Relaxed structures from a DFT study of Sn on Te's site in As2Te3 (C2/m)

They can include metastable forms and reference structures, such as a clean host or a free molecule. Learned potentials proposed many of the starting structures, and made any amorphous part.

A periodic cell (As20SnTe29, charge -2), relaxed in r2SCAN+rVV10:
50
Lattice="-0.8559 0 9.9521 7.3066 -10.0542 0.0239 7.3066 10.0542 0.0239" pbc="T T T"
Te 5.455 -6.006 0.405
Te 5.265 -1.963 0.352
Te 5.264 1.968 0.353
Te 5.454 6.013 0.407
Te 12.907 0.003 0.482
As 2.605 -1.939 1.251
As 2.601 1.939 1.256
As 10.332 0.003 1.366
As 10.254 -3.897 1.459
As 10.253 3.906 1.452
Te 7.402 0.005 2.562
Te 7.459 -3.965 2.693
Te 7.458 3.974 2.693
Te 7.493 -7.982 2.848
Te 7.492 7.992 2.845
Te 3.698 0.002 3.4
Te 10.873 1.935 3.446
Te 3.702 -4.136 3.542
Te 10.871 -1.925 3.45
Te 3.706 4.139 3.543
As 8.346 -1.924 4.149
As 8.348 1.934 4.147
As 1.223 -0.003 4.227
As 8.51 -5.873 4.258
As 8.511 5.877 4.259
As 5.108 -5.877 5.636
As 5.168 -1.904 5.649
As 5.097 5.877 5.631
As 5.17 1.914 5.655
As 12.886 0.002 5.94
Te 2.696 -2.013 6.613
Te 10.352 0.005 6.625
Te 2.696 2.02 6.619
Te 10.043 -3.934 6.718
Te 10.051 3.94 6.715
Te 6.189 -3.957 7.134
Te 6.247 0.002 7.14
Te 6.188 3.965 7.137
Te 6.43 -7.952 7.335
Te 6.43 7.953 7.33
As 3.307 0.005 8.459
As 3.596 -3.933 8.623
As 11.076 -2.049 8.558
As 11.074 2.053 8.556
As 3.592 3.938 8.629
Sn 0.728 0.003 9.503
Te 8.495 -2.009 9.574
Te 8.494 2.011 9.571
Te 8.34 -6.016 9.677
Te 8.342 6.021 9.667

A periodic cell (As20SnTe29), relaxed in r2SCAN+rVV10:
50
Lattice="-0.8559 0 9.9521 7.3066 -10.0542 0.0239 7.3066 10.0542 0.0239" pbc="T T T"
Te 5.205 1.993 0.301
Te 5.369 -2.045 0.364
Te 5.447 6.011 0.368
Te 5.421 -6.075 0.461
Te 12.687 0.049 0.518
As 2.589 2.1 1.192
As 10.272 -3.835 1.404
As 2.775 -2.07 1.375
As 10.124 0.077 1.389
As 10.221 3.97 1.519
Te 7.376 -0.033 2.647
Te 7.42 4.021 2.685
Te 7.456 -4.064 2.814
Te 7.508 8.029 2.795
Te 7.505 -7.996 2.972
Te 10.901 -1.981 3.399
Te 3.771 -0.048 3.391
Te 3.666 -4.164 3.529
Te 10.828 1.914 3.474
Te 3.795 3.98 3.476
As 8.393 -2.005 4.213
As 8.296 1.96 4.183
As 1.31 -0.002 4.268
As 8.448 5.966 4.259
As 8.553 -5.903 4.437
As 4.808 5.671 5.323
As 5.293 -1.956 5.629
As 5.192 -5.926 5.697
As 5.226 1.853 5.656
As 12.988 0.108 6.027
Te 9.831 -4.056 6.578
Te 2.827 -2.068 6.591
Te 10.432 -0.045 6.566
Te 2.737 1.913 6.592
Te 10.052 3.967 6.681
Te 6.081 3.997 7.02
Te 6.407 -0.051 7.104
Te 6.243 -3.983 7.184
Te 6.39 -7.792 7.368
Te 6.679 8.442 7.753
As 3.575 -0.083 8.423
As 3.531 3.943 8.476
As 3.623 -3.983 8.614
As 10.916 2.122 8.563
As 11.108 -1.838 8.699
Te 8.496 -1.984 9.54
Te 8.284 -5.978 9.585
Sn 1.129 -0.144 9.585
Te 8.381 2.065 9.6
Te 8.372 5.963 9.685

A periodic cell (As20SnTe29, charge -1, net moment 1 μB), relaxed in r2SCAN+rVV10:
50
Lattice="-0.8559 0 9.9521 7.3066 -10.0542 0.0239 7.3066 10.0542 0.0239" pbc="T T T"
Te 5.452 -6.074 0.396
Te 5.27 -2 0.375
Te 5.262 2.007 0.369
Te 5.459 6.076 0.391
Te 12.802 0.003 0.451
As 2.633 -1.998 1.233
As 2.632 2.012 1.218
As 10.222 0.008 1.312
As 10.231 -3.828 1.367
As 10.221 3.843 1.374
Te 7.424 0 2.618
Te 7.443 -4.027 2.791
Te 7.444 4.028 2.783
Te 7.54 -7.991 2.999
Te 7.542 8 2.993
Te 10.888 -1.955 3.419
Te 3.819 0.002 3.449
Te 10.88 1.956 3.422
Te 3.784 -4.036 3.526
Te 3.789 4.019 3.512
As 8.375 -1.946 4.189
As 8.368 1.947 4.189
As 8.54 -5.923 4.364
As 1.371 0.004 4.365
As 8.54 5.923 4.36
As 4.871 -5.685 5.421
As 4.859 5.676 5.402
As 5.15 -1.856 5.629
As 5.135 1.854 5.634
As 13.027 0.013 5.975
Te 10.466 -0.002 6.526
Te 2.69 -1.988 6.647
Te 9.954 -3.969 6.712
Te 2.675 1.981 6.658
Te 9.952 3.971 6.719
Te 6.104 -3.973 7.072
Te 6.09 3.976 7.066
Te 6.26 0.001 7.168
Te 6.452 -7.964 7.408
Te 6.491 8.028 7.443
As 3.345 -0.013 8.45
As 11.149 -1.987 8.513
As 11.131 2.019 8.496
As 3.628 -3.949 8.618
As 3.618 3.953 8.604
Te 8.453 -2.001 9.535
Sn 0.791 -0.012 9.511
Te 8.438 2.014 9.543
Te 8.305 -6.012 9.658
Te 8.31 6.017 9.667

A periodic cell (As20SnTe29, charge -2), relaxed in r2SCAN+rVV10:
50
Lattice="-0.8559 0 9.9521 7.3066 -10.0542 0.0239 7.3066 10.0542 0.0239" pbc="T T T"
Te 5.327 -6.046 0.339
Te 5.446 -1.998 0.33
Te 5.444 1.985 0.332
Te 12.683 -0.004 0.419
Te 5.319 6.044 0.35
As 10.065 -4.018 1.29
As 10.072 4.028 1.261
As 10.173 0.001 1.443
As 3.154 -1.898 1.706
As 3.148 1.892 1.711
Te 7.424 -4.068 2.73
Te 7.399 -0.006 2.695
Te 7.413 4.062 2.694
Te 7.602 -8.118 2.907
Te 7.585 8.109 2.898
Te 3.7 -4.096 3.403
Te 10.911 -1.994 3.363
Te 10.903 1.994 3.361
Te 3.714 4.084 3.41
Sn 3.825 -0.007 3.564
As 8.445 -2.043 4.179
As 8.43 2.042 4.154
As 8.493 6.03 4.23
As 8.511 -6.047 4.251
As 1.277 -0.014 4.558
As 5.051 -1.85 5.521
As 5.074 1.938 5.579
As 5.393 -6.034 5.817
As 12.763 -0.005 5.849
As 5.346 6.036 5.816
Te 10.229 -0.001 6.54
Te 10.172 3.963 6.542
Te 10.133 -3.967 6.557
Te 2.641 -2.012 6.575
Te 2.634 2.011 6.588
Te 6.198 0.011 7.016
Te 6.282 -3.968 7.131
Te 6.276 3.972 7.148
Te 6.361 -8.07 7.381
Te 6.342 8.049 7.378
As 10.887 1.992 8.544
As 3.534 -4.021 8.582
As 10.87 -1.992 8.552
As 3.45 0.005 8.562
As 3.51 4.02 8.619
Te 8.331 -1.976 9.54
Te 8.344 1.961 9.522
Te 8.339 -6.022 9.62
Te 8.339 6.009 9.579
Te 1.1 -0.004 9.787

A periodic cell (As20SnTe29), relaxed in r2SCAN+rVV10:
50
Lattice="-0.8559 0 9.9521 7.3066 -10.0542 0.0239 7.3066 10.0542 0.0239" pbc="T T T"
Te 5.513 -2.015 0.323
Te 5.49 1.99 0.349
Te 5.419 -6.09 0.417
Te 5.363 6.06 0.395
Te 12.693 -0.049 0.463
As 3.013 -2.021 1.273
As 2.982 2.024 1.342
As 10.183 4.033 1.387
As 10.131 -3.979 1.464
As 10.165 0.029 1.506
Te 7.446 4.045 2.735
Te 7.532 -8.123 2.83
Te 7.449 -4.077 2.789
Te 7.42 0.001 2.78
Te 7.486 8.076 2.817
Te 3.689 -4.043 3.448
Sn 3.669 -0.048 3.398
Te 10.906 2.001 3.439
Te 3.696 3.987 3.429
Te 10.888 -2.014 3.458
As 8.42 2.043 4.239
As 8.491 6.044 4.221
As 8.508 -6.08 4.259
As 8.402 -2.039 4.276
As 1.109 -0.034 4.407
As 4.953 -1.581 5.284
As 5.19 2.127 5.691
As 5.369 -6.068 5.807
As 12.567 -0.021 5.8
As 5.183 6.059 5.76
Te 2.77 -2.024 6.626
Te 2.722 1.983 6.589
Te 10.041 -4.049 6.701
Te 10.061 0.001 6.664
Te 10.186 4.005 6.69
Te 6.195 0.041 7
Te 6.289 -4.113 7.24
Te 6.264 4.099 7.232
Te 6.272 -8.151 7.305
Te 6.214 8.038 7.265
As 3.615 0.018 8.429
As 3.851 -4.048 8.507
As 10.855 -1.965 8.605
As 10.925 2 8.611
As 3.644 4.104 8.671
Te 1.131 -0.017 9.613
Te 8.409 6.004 9.596
Te 8.388 -6.05 9.673
Te 8.328 -2.005 9.683
Te 8.372 2.009 9.662

A periodic cell (As20SnTe29, charge -1, atomic moments summing to 0.6 μB), relaxed in r2SCAN+rVV10:
50
Lattice="-0.8559 0 9.9521 7.3066 -10.0542 0.0239 7.3066 10.0542 0.0239" pbc="T T T"
Te 5.476 -2.017 0.329
Te 5.456 1.986 0.344
Te 5.377 -6.076 0.382
Te 5.362 6.055 0.391
Te 12.68 -0.032 0.463
As 10.123 4.038 1.31
As 10.119 -3.967 1.402
As 3.079 -1.947 1.517
As 10.149 0.022 1.474
As 3.02 2.001 1.487
Te 7.441 -4.07 2.747
Te 7.38 -0.007 2.721
Te 7.43 4.062 2.71
Te 7.57 -8.112 2.867
Te 7.554 8.084 2.873
Te 3.702 -4.09 3.402
Te 10.873 -1.999 3.43
Te 10.868 1.987 3.417
Te 3.704 4.057 3.426
Sn 3.74 -0.007 3.469
As 8.391 -2.035 4.227
As 8.386 2.034 4.191
As 8.515 6.023 4.237
As 8.511 -6.046 4.259
As 1.192 -0.009 4.485
As 4.976 -1.649 5.347
As 5.101 2.05 5.633
As 5.409 -6.062 5.825
As 12.682 -0.028 5.84
As 5.238 6.055 5.786
Te 2.707 -2.012 6.59
Te 10.155 -0.017 6.608
Te 2.66 2.003 6.616
Te 10.199 3.966 6.613
Te 10.067 -4.014 6.661
Te 6.2 0.036 6.995
Te 6.292 -4.049 7.19
Te 6.258 4.041 7.175
Te 6.277 8.025 7.332
Te 6.324 -8.138 7.356
As 3.701 -4.046 8.531
As 3.557 0.016 8.507
As 10.862 -1.97 8.6
As 10.91 1.993 8.584
As 3.6 4.079 8.643
Te 8.321 -1.989 9.611
Te 8.357 1.965 9.582
Te 8.383 5.992 9.562
Te 8.391 -6.049 9.681
Te 1.129 -0.015 9.719

A periodic cell (As20SnTe29, charge -2), relaxed in r2SCAN+rVV10:
50
Lattice="-0.8559 0 9.9521 7.3066 -10.0542 0.0239 7.3066 10.0542 0.0239" pbc="T T T"
Te 5.355 -6.017 0.353
Te 5.412 -2.033 0.404
Te 12.595 -0.001 0.403
Te 5.41 2.033 0.405
Te 5.357 6.018 0.353
As 2.785 -1.884 1.29
As 2.783 1.881 1.288
As 10.045 0 1.389
As 10.168 -4.142 1.514
As 10.166 4.14 1.517
Te 7.353 -0.001 2.712
Te 7.393 -8.015 2.813
Te 7.484 -4.153 2.818
Te 7.485 4.152 2.819
Te 7.396 8.011 2.815
Te 3.723 -4.003 3.326
Te 3.721 4.001 3.325
Te 10.861 -2.022 3.403
Te 3.543 -0.001 3.37
Te 10.858 2.018 3.405
As 8.354 -2.025 4.182
As 1.047 -0.001 4.187
As 8.35 2.019 4.183
As 8.625 -6.187 4.341
As 8.628 6.184 4.345
As 5.29 -6.071 5.739
As 5.288 6.069 5.737
As 12.466 -0.003 5.757
As 5.556 -2.019 5.881
As 5.558 2.015 5.882
Te 2.984 -1.987 6.473
Te 2.988 1.984 6.473
Te 10.099 -4.016 6.58
Te 9.937 0 6.606
Te 10.101 4.014 6.583
Te 6.216 -8.088 7.23
Te 6.217 8.081 7.231
Te 6.331 -4.094 7.279
Te 6.33 4.091 7.278
Sn 6.667 -0.005 7.473
As 3.512 -4.018 8.444
As 3.513 4.015 8.443
As 10.782 -2.019 8.617
As 10.785 2.018 8.619
As 4.184 0 8.666
Te 8.336 -6.073 9.546
Te 1.088 -0.004 9.513
Te 8.335 6.07 9.545
Te 8.256 -2.057 9.639
Te 8.258 2.053 9.642

A periodic cell (As20SnTe29), relaxed in r2SCAN+rVV10:
50
Lattice="-0.8559 0 9.9521 7.3066 -10.0542 0.0239 7.3066 10.0542 0.0239" pbc="T T T"
Te 5.349 -6.029 0.345
Te 5.343 6.028 0.346
Te 5.327 -1.975 0.374
Te 12.563 -0.001 0.378
Te 5.328 1.978 0.376
As 10.133 -4.056 1.432
As 2.841 -2.023 1.432
As 2.841 2.021 1.43
As 10.138 4.055 1.433
As 10.09 -0.003 1.455
Te 7.425 -8.059 2.732
Te 7.426 8.058 2.734
Te 7.477 -4.005 2.788
Te 7.484 4.003 2.788
Te 7.433 -0.002 3.181
Te 3.609 -4.039 3.341
Te 11.036 -2.037 3.33
Te 11.038 2.033 3.33
Te 3.603 4.038 3.34
Te 3.599 0 3.389
As 8.422 -6.061 4.226
As 1.118 -0.002 4.212
As 8.428 6.058 4.226
As 8.645 -2.145 4.358
As 8.647 2.14 4.359
As 5.33 -6.042 5.811
As 5.323 -2.134 5.804
As 12.701 -0.001 5.776
As 5.332 2.133 5.803
As 5.332 6.04 5.811
Te 2.814 -2.023 6.54
Te 10.163 0 6.496
Te 2.822 2.024 6.535
Te 10.124 -4.05 6.577
Sn 6.865 -0.005 6.638
Te 10.121 4.05 6.577
Te 6.321 -8.055 7.273
Te 6.279 -4.044 7.343
Te 6.282 4.042 7.344
Te 6.322 8.053 7.275
As 3.437 0 8.492
As 3.551 -3.975 8.618
As 10.804 -2.043 8.572
As 10.804 2.041 8.573
As 3.551 3.972 8.615
Te 8.321 -6.052 9.626
Te 8.296 -1.99 9.583
Te 1.03 -0.001 9.59
Te 8.298 1.989 9.585
Te 8.323 6.048 9.628

A periodic cell (As20SnTe29, atomic moments summing to 1.1 μB), relaxed in r2SCAN+rVV10:
50
Lattice="-0.8559 0 9.9521 7.3066 -10.0542 0.0239 7.3066 10.0542 0.0239" pbc="T T T"
Te 12.603 0 0.307
Te 5.371 6.075 0.35
Te 5.366 -6.079 0.357
Te 5.419 -2.047 0.447
Te 5.422 2.046 0.444
As 10.16 -4.123 1.422
As 2.856 -1.952 1.397
As 10.07 -0.001 1.39
As 2.859 1.948 1.392
As 10.154 4.12 1.427
Te 7.437 -4.105 2.74
Te 7.403 -0.003 2.707
Te 7.431 4.101 2.744
Te 7.439 -8.071 2.768
Te 7.437 8.072 2.768
Te 3.64 -4.016 3.338
Te 3.647 4.013 3.336
Te 10.892 -2.019 3.379
Te 3.637 -0.003 3.415
Te 10.887 2.016 3.381
As 8.475 -6.067 4.245
As 8.411 -2.036 4.177
As 1.151 0 4.221
As 8.407 2.028 4.178
As 8.468 6.065 4.246
As 5.287 -6.04 5.748
As 12.347 0.002 5.656
As 5.283 6.041 5.744
As 5.619 -2.055 5.928
As 5.615 2.047 5.923
Te 10.095 -4.087 6.562
Te 3.087 -1.967 6.579
Te 9.894 0.001 6.624
Te 3.083 1.963 6.579
Te 10.098 4.088 6.563
Te 6.157 -8.123 7.167
Te 6.153 8.122 7.165
Te 6.368 -4.137 7.337
Te 6.368 4.13 7.328
Sn 6.471 -0.002 7.622
As 3.614 -4.021 8.545
As 3.617 4.017 8.536
As 10.789 -2.003 8.554
As 10.79 2.003 8.556
As 3.822 -0.003 8.651
Te 1.112 -0.002 9.538
Te 8.381 -6.097 9.58
Te 8.252 -2.024 9.598
Te 8.252 2.02 9.597
Te 8.379 6.091 9.58

A periodic cell (As20SnTe29, charge +2), relaxed in r2SCAN+rVV10:
50
Lattice="-0.8559 0 9.9521 7.3066 -10.0542 0.0239 7.3066 10.0542 0.0239" pbc="T T T"
Te 5.384 -6.08 0.415
Te 12.735 0.068 0.379
Te 5.474 2.017 0.361
Te 5.415 6.096 0.363
Te 5.517 -2.221 0.51
As 10.114 -3.938 1.326
As 2.861 -2.126 1.341
As 10.1 4.026 1.379
As 10.19 0.106 1.474
As 3.004 1.882 1.455
Te 7.348 3.985 2.596
Te 7.531 -0.055 2.726
Te 7.474 8.123 2.713
Te 7.583 -4.052 2.841
Te 7.576 -8.051 2.874
Te 3.78 -0.086 3.3
Te 3.491 -4.049 3.35
Te 11.057 -1.963 3.378
Te 10.87 2.056 3.424
Te 3.839 4.038 3.471
As 8.294 6.007 4.123
As 8.368 2.034 4.176
As 8.565 -6.031 4.328
As 8.607 -2.021 4.307
As 1.332 -0.027 4.259
As 4.871 2.368 5.359
As 12.61 -0.002 5.705
As 5.142 6.164 5.709
As 5.421 -6.058 5.756
As 5.598 -1.991 6.099
Te 2.971 -2.136 6.352
Te 2.483 2.126 6.549
Te 10.216 4.028 6.54
Te 10.161 0.023 6.617
Te 10.019 -3.981 6.657
Te 6.183 4.023 6.954
Te 6.301 -8.071 7.235
Te 6.276 8.084 7.221
Te 6.366 -4.12 7.393
As 3.084 -0.007 7.992
As 10.971 -1.875 8.548
Sn 5.868 -0.345 8.474
As 10.901 2.023 8.54
As 3.718 -4.15 8.65
As 3.692 4.112 8.725
Te 8.357 1.988 9.535
Te 8.404 5.989 9.541
Te 8.393 -1.931 9.6
Te 1.001 0.033 9.57
Te 8.432 -6.04 9.706

A periodic cell (As20SnTe29, charge +4), relaxed in r2SCAN+rVV10:
50
Lattice="-0.8559 0 9.9521 7.3066 -10.0542 0.0239 7.3066 10.0542 0.0239" pbc="T T T"
Te 5.43 -6.09 0.355
Te 5.433 6.091 0.355
Te 12.732 0.001 0.459
Te 5.493 -2.177 0.603
Te 5.495 2.171 0.6
As 10.168 -3.806 1.299
As 10.162 3.804 1.297
As 2.872 -2.143 1.511
As 10.174 -0.002 1.451
As 2.874 2.138 1.51
Te 7.465 -0.002 2.71
Te 7.541 -4.04 2.809
Te 7.541 4.037 2.815
Te 7.615 -8.008 2.856
Te 7.614 8.002 2.863
Te 3.773 -4.229 3.377
Te 10.955 -1.971 3.403
Te 3.749 -0.003 3.412
Te 10.958 1.969 3.401
Te 3.771 4.227 3.378
As 8.471 -1.968 4.246
As 8.474 1.963 4.248
As 1.31 -0.003 4.332
As 8.567 -6.001 4.364
As 8.572 5.996 4.368
As 4.923 -2.602 5.203
As 4.925 2.6 5.2
As 5.292 -6.25 5.749
As 5.294 6.249 5.749
As 12.787 -0.001 5.824
Te 2.663 -2.108 6.521
Te 2.668 2.109 6.523
Te 10.284 -0.002 6.585
Te 10.112 -3.939 6.67
Sn 4.658 -0.002 6.708
Te 10.11 3.937 6.668
Te 6.22 -4.098 6.97
Te 6.224 4.095 6.966
Te 6.356 -8.086 7.37
Te 6.357 8.084 7.37
As 3.595 -4.231 8.523
As 3.6 4.227 8.525
As 10.996 -1.903 8.603
As 10.994 1.903 8.604
As 3.865 -0.004 9.352
Te 8.386 -1.933 9.546
Te 8.384 1.926 9.543
Te 8.411 -5.967 9.651
Te 1.253 -0.002 9.738
Te 8.407 5.964 9.65

A periodic cell (As20SnTe29, charge -1, atomic moments summing to 0.5 μB), relaxed in r2SCAN+rVV10:
50
Lattice="-0.8559 0 9.9521 7.3066 -10.0542 0.0239 7.3066 10.0542 0.0239" pbc="T T T"
Te 12.642 -0.001 0.323
Te 5.368 -6.045 0.36
Te 5.371 6.044 0.353
Te 5.422 -2.022 0.457
Te 5.427 2.025 0.452
As 10.151 -4.145 1.41
As 2.86 -1.939 1.368
As 2.864 1.937 1.362
As 10.147 4.141 1.416
As 10.144 0 1.451
Te 7.351 -8.071 2.621
Te 7.354 8.071 2.621
Te 7.43 -4.077 2.736
Te 7.423 4.08 2.738
Te 7.442 -0.003 2.81
Te 3.556 -3.965 3.395
Te 10.945 -2.047 3.404
Te 3.543 -0.001 3.439
Te 10.936 2.046 3.405
Te 3.558 3.963 3.393
As 1.006 0 4.117
As 8.367 -6.121 4.172
As 8.455 -2.059 4.232
As 8.447 2.053 4.232
As 8.366 6.12 4.175
As 12.242 0.002 5.636
As 5.294 -6.03 5.771
As 5.284 6.031 5.762
As 5.724 -2.035 5.908
As 5.724 2.026 5.907
Te 3.152 -1.957 6.526
Te 3.151 1.955 6.525
Te 10.103 -4.095 6.594
Te 10.11 4.095 6.595
Te 9.817 0.003 6.678
Te 6.124 -8.136 7.137
Te 6.118 8.133 7.13
Te 6.416 -4.11 7.361
Te 6.41 4.108 7.352
Sn 6.472 -0.005 7.709
As 3.652 -3.958 8.538
As 3.655 3.956 8.531
As 10.789 -2.048 8.568
As 3.801 -0.003 8.581
As 10.791 2.048 8.574
Te 1.11 -0.001 9.499
Te 8.411 -6.122 9.567
Te 8.408 6.117 9.569
Te 8.276 -2.04 9.678
Te 8.276 2.037 9.679

A periodic cell (As20SnTe29, charge +1, atomic moments summing to 0.6 μB), relaxed in r2SCAN+rVV10:
50
Lattice="-0.8559 0 9.9521 7.3066 -10.0542 0.0239 7.3066 10.0542 0.0239" pbc="T T T"
Te 12.706 0.065 0.348
Te 5.414 6.035 0.3
Te 5.397 -5.993 0.376
Te 5.315 -2.01 0.369
Te 5.358 1.98 0.396
As 10.206 -4.143 1.4
As 2.68 -2.05 1.361
As 10.145 0.137 1.38
As 10.179 4.109 1.383
As 2.852 1.899 1.456
Te 7.497 -0.032 2.709
Te 7.421 4.029 2.734
Te 7.584 -4.085 2.846
Te 7.419 8.034 2.796
Te 7.47 -8.013 2.893
Te 3.586 -4.013 3.304
Te 11.074 -1.96 3.395
Te 3.611 -0.055 3.357
Te 10.916 2.047 3.353
Te 3.798 4.049 3.385
As 8.605 -2.009 4.235
As 8.445 2.011 4.202
As 1.162 -0.015 4.273
As 8.441 5.982 4.253
As 8.58 -6.045 4.378
As 4.978 2.268 5.485
As 5.361 -6.058 5.743
As 12.524 -0.024 5.677
As 5.187 6.137 5.689
As 5.717 -2.076 5.989
Te 3.132 -1.988 6.457
Te 10.153 4.034 6.516
Te 10.054 -4.006 6.623
Te 10.107 0.028 6.636
Te 2.663 2.02 6.625
Te 6.174 4.016 7.037
Te 6.246 -8.082 7.206
Te 6.249 8.086 7.196
Te 6.374 -4.19 7.39
Sn 6.278 -0.418 8.11
As 3.62 -3.988 8.517
As 10.955 -1.923 8.55
As 10.91 2.046 8.537
As 3.584 4.047 8.543
As 3.488 0.008 8.604
Te 8.344 -1.943 9.544
Te 8.339 2.036 9.536
Te 8.36 6.039 9.508
Te 0.919 0.027 9.625
Te 8.371 -6.055 9.673

A periodic cell (As20SnTe29, charge +3, atomic moments summing to 0.6 μB), relaxed in r2SCAN+rVV10:
50
Lattice="-0.8559 0 9.9521 7.3066 -10.0542 0.0239 7.3066 10.0542 0.0239" pbc="T T T"
Te 5.373 -6.039 0.366
Te 5.444 -2.006 0.386
Te 12.593 0.035 0.434
Te 5.491 2.007 0.367
Te 5.401 6.012 0.366
As 10.129 -4.02 1.307
As 10.128 4.073 1.335
As 2.909 -2.024 1.421
As 2.985 1.978 1.411
As 10.188 0.038 1.632
Te 7.552 8.075 2.735
Te 7.608 -8.07 2.777
Te 7.593 -4.2 2.872
Te 7.59 4.077 2.99
Te 7.441 -0.172 3.162
Te 3.775 -4.063 3.31
Te 11.114 -2.041 3.443
Te 3.703 -0.059 3.38
Te 11.158 2.039 3.422
Te 3.895 4.049 3.429
As 8.631 -6.162 4.337
As 1.242 -0.026 4.266
As 8.596 6.156 4.296
As 8.657 -2.24 4.35
As 8.88 2.38 4.63
As 5.029 -2.315 5.547
As 4.874 2.394 5.489
As 12.264 -0.009 5.637
As 5.155 -6.131 5.716
As 5.123 6.16 5.723
Sn 6.604 0.093 5.944
Te 9.927 4.056 6.582
Te 10.001 -4.044 6.714
Te 2.715 -2.024 6.673
Te 2.593 2.03 6.68
Te 9.856 -0.044 6.792
Te 6.171 -4.097 7.135
Te 6.189 4.039 7.067
Te 6.097 -8.123 7.17
Te 6.103 8.139 7.204
As 3.647 0.026 8.524
As 10.854 -2.04 8.648
As 10.784 1.983 8.642
As 3.638 4.021 8.617
As 3.682 -3.921 8.689
Te 1.23 0.036 9.568
Te 8.378 6.042 9.631
Te 8.414 -6.067 9.67
Te 8.3 -2.015 9.709
Te 8.273 1.968 9.731

A periodic cell (As40SnTe59), relaxed in r2SCAN+rVV10:
100
Lattice="-14.6132 0 -0.0479 -6.4507 10.0542 -9.9761 -6.4507 -10.0542 -9.9761" pbc="T T T"
Te -14.806 0.006 -19.667
As -17.347 0.009 -18.555
Te -12.652 -1.99 -17.082
Te -19.937 0.012 -17.114
Te -12.636 1.998 -17.065
Te -16.46 -2.052 -16.652
Te -23.725 -0.015 -16.633
Te -16.414 1.953 -16.609
As -11.595 -4.021 -15.603
As -18.887 -1.972 -15.601
As -18.844 1.995 -15.562
As -11.596 4.036 -15.558
As -11.54 0.001 -15.547
As -15.209 4.192 -14.513
As -22.354 -1.983 -14.372
As -22.352 1.965 -14.409
As -14.925 -0.006 -14.2
As -14.894 -3.991 -14.135
Te -10.258 -5.998 -13.319
Te -17.388 -3.988 -13.305
Te -10.214 -1.995 -13.302
Te -17.433 -0.033 -13.319
Te -10.215 1.986 -13.347
Te -17.554 3.985 -13.32
Te -10.282 6.045 -13.337
Te -21.234 -0.004 -12.946
Te -21.372 4.023 -12.881
Te -14.071 6.064 -12.912
Te -13.977 -6.06 -12.782
Te -21.33 -4.01 -12.835
Te -13.956 2.018 -12.785
Te -13.872 -1.914 -12.59
As -9.502 -0.003 -11.485
As -9.31 -8.019 -11.386
As -16.555 -6.031 -11.364
As -16.561 2.024 -11.393
As -9.287 4.026 -11.419
As -16.608 6.048 -11.423
As -9.337 8.08 -11.428
As -9.241 -3.997 -11.338
As -16.584 -1.993 -11.268
Te -11.901 4.044 -10.359
Te -11.867 -7.997 -10.265
Te -19.143 -6.012 -10.312
Te -11.87 -4.03 -10.287
Te -19.148 -2.002 -10.306
Sn -12.019 0.104 -10.328
Te -19.16 2.003 -10.346
Te -19.184 6.039 -10.348
Te -11.903 8.081 -10.34
Te -8.408 -1.986 -9.663
Te -8.402 2.052 -9.681
Te -15.666 4.042 -9.652
Te -8.385 6.068 -9.689
Te -15.676 8.043 -9.683
Te -15.652 -8.059 -9.636
Te -8.332 -6.046 -9.634
Te -15.654 -4.034 -9.561
Te -15.657 0.02 -9.56
As -11.057 -1.989 -8.774
As -10.926 2.24 -8.654
As -18.212 -8.034 -8.586
As -18.215 -4.03 -8.567
As -18.229 0.044 -8.569
As -18.226 4.048 -8.631
As -10.926 6.141 -8.621
As -18.227 8.04 -8.603
As -10.878 -6.079 -8.528
Te -13.469 -6.032 -7.055
Te -6.23 -3.998 -7.082
Te -6.234 0.034 -7.073
Te -6.233 4.035 -7.116
Te -13.551 6.08 -7.117
Te -13.475 -1.997 -7.022
Te -13.537 2.066 -7.045
Te -17.317 6.029 -6.682
Te -17.322 -6.034 -6.638
Te -17.325 -1.988 -6.603
Te -17.317 2.039 -6.641
Te -10.045 4.052 -6.648
Te -9.913 -4.034 -6.491
Te -9.93 0.037 -6.504
As -5.162 -1.982 -5.555
As -5.143 2.059 -5.571
As -12.467 4.095 -5.586
As -12.387 -4.015 -5.516
As -12.403 0.057 -5.547
As -16.024 -4.009 -4.456
As -8.737 -1.944 -4.453
As -16.035 0.024 -4.454
As -8.774 1.936 -4.507
As -15.986 4.053 -4.404
Te -11.134 -1.99 -3.33
Te -3.838 0.042 -3.338
Te -11.121 2.065 -3.32
Te -14.947 -1.995 -2.939
Te -7.622 0.037 -2.939
Te -14.926 2.026 -2.918
As -10.177 0.02 -1.414
Te -12.727 0.019 -0.345
